Computed properties of Ta3CrO8 (Immm)

This crystal was derived from V3CrO8 (Immm; itself made from VO2 by substitution) by replacing V by Ta.

Method
PBE: plane-wave DFT (VASP), gave the structure
SevenNet-l3i5: machine-learned potential, relaxed for itself

Computing times, on virtual CPUs of a shared server
Method | k-points | One run
PBE (VASP) | 7×7×7 | 2.8 min on 12 CPUs
r2SCAN (VASP) | 7×7×7 | 34 min on 16 CPUs
SevenNet-l3i5 | n/a | 1.2 s on 1 CPU
One run is the wall time to compute the 12-atom cell from scratch, at fixed geometry with those k-points, plus any analysis of its bands, orbitals and charges, which differs between methods.

The density of states is a broadened average over interpolated bands, and can be 20% or more from the value at the Fermi level itself. PBE often misses the gap of magnetic compounds like this one. The spins were started parallel, and another order may lie lower.

Structure
Orthorhombic, Immm (No. 71), with a = 5.966 Å, b = 6.768 Å, c = 6.878 Å
O 4i (0, 0, 0.289), 8n (0.252, 0.201, 0), 4j (0, 1/2, 0.205)
Ta 4f (0.237, 0, 1/2), 2b (1/2, 0, 0)
Cr 2a (0, 0, 0)

Stability
At 0 K, SevenNet-l3i5 finds no imaginary vibration at the zone centre.

Properties
Formation energy (eV/atom): PBE gives −2.553
Spin moment per atom (μB): PBE gives 0.22
Volume per atom (Å³): PBE gives 11.57, SevenNet-l3i5 gives 12.06
Bulk modulus (GPa): SevenNet-l3i5 gives 181
Density of states within 0.4 eV of E_F (states/eV per atom): PBE gives 0.33

It has no band gap in PBE, and the states at the Fermi level are mainly Ta d.